Relaxed structures: Ti4O5

Hydrostatic pressure was applied to Ti4O5. The atoms and the lattice relaxed at each pressure.

Ti4O5 (I4/m), at 3 GPa, relaxed in PBE (Quantum ESPRESSO):
{"group": "I4/m", "cell": {"a": 6.603, "c": 4.156}, "sites": [["O", "2b", 0, 0, 0.5], ["O", "8h", 0.0916, 0.3087, 0], ["Ti", "8h", 0.1077, 0.2839, 0.5]]}

Ti4O5 (I4/m), at 6 GPa, relaxed in PBE (Quantum ESPRESSO):
{"group": "I4/m", "cell": {"a": 6.571, "c": 4.14}, "sites": [["O", "2b", 0, 0, 0.5], ["O", "8h", 0.0913, 0.3076, 0], ["Ti", "8h", 0.1076, 0.2842, 0.5]]}

Ti4O5 (I4/m), at 12 GPa, relaxed in PBE (Quantum ESPRESSO):
{"group": "I4/m", "cell": {"a": 6.512, "c": 4.112}, "sites": [["O", "2b", 0, 0, 0.5], ["O", "8h", 0.0908, 0.3053, 0], ["Ti", "8h", 0.1072, 0.2849, 0.5]]}
